Relaxed structures: DyNbO4

In DyNbO4, every Dy atom was replaced by Y, La or Lu. Each began in the structure of DyNbO4, and the atoms and the lattice relaxed within its symmetry.

DyNbO4 (C2/c), spin-polarized, relaxed in HISS:
{"group": "C2/c", "cell": {"a": 7.02, "b": 10.959, "c": 5.056, "beta": 131.02}, "sites": [["Dy", "4e", 0, 0.1298, 0.75], ["Nb", "4e", 0, 0.3959, 0.25], ["O", "8f", 0.1553, 0.2914, 0.1594], ["O", "8f", 0.2422, 0.4681, 0.704]]}

DyNbO4 (C2/c), spin-polarized, relaxed in HSE06:
{"group": "C2/c", "cell": {"a": 7.056, "b": 11.024, "c": 5.076, "beta": 131.27}, "sites": [["Dy", "4e", 0, 0.1291, 0.75], ["Nb", "4e", 0, 0.3947, 0.25], ["O", "8f", 0.1559, 0.2916, 0.1586], ["O", "8f", 0.2445, 0.4676, 0.7018]]}

YNbO4 (C2/c), relaxed in PBEsol:
{"group": "C2/c", "cell": {"a": 6.998, "b": 10.907, "c": 5.057, "beta": 131.31}, "sites": [["Nb", "4e", 0, 0.3948, 0.25], ["O", "8f", 0.1589, 0.2892, 0.1603], ["O", "8f", 0.2461, 0.4687, 0.7079], ["Y", "4e", 0, 0.1293, 0.75]]}

YNbO4 (C2/c), relaxed in HISS:
{"group": "C2/c", "cell": {"a": 7.003, "b": 10.909, "c": 5.049, "beta": 131.22}, "sites": [["Nb", "4e", 0, 0.3951, 0.25], ["O", "8f", 0.1574, 0.2908, 0.1606], ["O", "8f", 0.2435, 0.4681, 0.7051], ["Y", "4e", 0, 0.1296, 0.75]]}

LaNbO4 (C2/c), relaxed in r2SCAN (doubtful: the cell's symmetry or starting geometry may have kept it from a lower structure):
{"group": "C2/c", "cell": {"a": 7.632, "b": 11.625, "c": 5.396, "beta": 134.79}, "sites": [["La", "4e", 0, 0.1252, 0.75], ["Nb", "4e", 0, 0.3761, 0.25], ["O", "8f", 0.1598, 0.2894, 0.1666], ["O", "8f", 0.2433, 0.4613, 0.6555]]}

LaNbO4 (C2/c), relaxed in HISS:
{"group": "C2/c", "cell": {"a": 7.283, "b": 11.456, "c": 5.164, "beta": 130.32}, "sites": [["La", "4e", 0, 0.1306, 0.75], ["Nb", "4e", 0, 0.399, 0.25], ["O", "8f", 0.1471, 0.2972, 0.1605], ["O", "8f", 0.2331, 0.4675, 0.6869]]}

LaNbO4 (C2/c), relaxed in HSE06 (doubtful: the cell's symmetry or starting geometry may have kept it from a lower structure):
{"group": "C2/c", "cell": {"a": 7.619, "b": 11.633, "c": 5.388, "beta": 134.87}, "sites": [["La", "4e", 0, 0.1251, 0.75], ["Nb", "4e", 0, 0.3757, 0.25], ["O", "8f", 0.1576, 0.2903, 0.1634], ["O", "8f", 0.2442, 0.4602, 0.6533]]}

LuNbO4 (C2/c), relaxed in PBEsol:
{"group": "C2/c", "cell": {"a": 6.941, "b": 10.78, "c": 5.026, "beta": 131.72}, "sites": [["Lu", "4e", 0, 0.129, 0.75], ["Nb", "4e", 0, 0.393, 0.25], ["O", "8f", 0.1631, 0.2878, 0.1611], ["O", "8f", 0.2494, 0.4685, 0.7122]]}

LuNbO4 (C2/c), relaxed in HISS:
{"group": "C2/c", "cell": {"a": 6.944, "b": 10.796, "c": 5.018, "beta": 131.5}, "sites": [["Lu", "4e", 0, 0.1295, 0.75], ["Nb", "4e", 0, 0.3939, 0.25], ["O", "8f", 0.1607, 0.2896, 0.1611], ["O", "8f", 0.2461, 0.4679, 0.7096]]}

LuNbO4 (C2/c), held on the lattice of DyNbO4, relaxed in PBEsol:
{"group": "C2/c", "cell": {"a": 7.001, "b": 10.922, "c": 5.058, "beta": 131.15}, "sites": [["Lu", "4e", 0, 0.129, 0.75], ["Nb", "4e", 0, 0.3943, 0.25], ["O", "8f", 0.1595, 0.2903, 0.1565], ["O", "8f", 0.2493, 0.4672, 0.7097]]}

LuNbO4 (C2/c), held on the lattice of DyNbO4, relaxed in r2SCAN:
{"group": "C2/c", "cell": {"a": 7.081, "b": 11.009, "c": 5.09, "beta": 131.54}, "sites": [["Lu", "4e", 0, 0.1281, 0.75], ["Nb", "4e", 0, 0.3917, 0.25], ["O", "8f", 0.161, 0.291, 0.1579], ["O", "8f", 0.2497, 0.034, 0.2957]]}

LuNbO4 (C2/c), held on the lattice of DyNbO4, relaxed in HISS:
{"group": "C2/c", "cell": {"a": 7.023, "b": 10.957, "c": 5.058, "beta": 131.1}, "sites": [["Lu", "4e", 0, 0.1294, 0.75], ["Nb", "4e", 0, 0.3947, 0.25], ["O", "8f", 0.1581, 0.2923, 0.1579], ["O", "8f", 0.246, 0.4666, 0.7062]]}

LuNbO4 (C2/c), held on the lattice of DyNbO4, relaxed in HSE06:
{"group": "C2/c", "cell": {"a": 7.059, "b": 11.024, "c": 5.076, "beta": 131.29}, "sites": [["Lu", "4e", 0, 0.1284, 0.75], ["Nb", "4e", 0, 0.3933, 0.25], ["O", "8f", 0.1588, 0.2925, 0.1573], ["O", "8f", 0.2485, 0.4659, 0.7035]]}
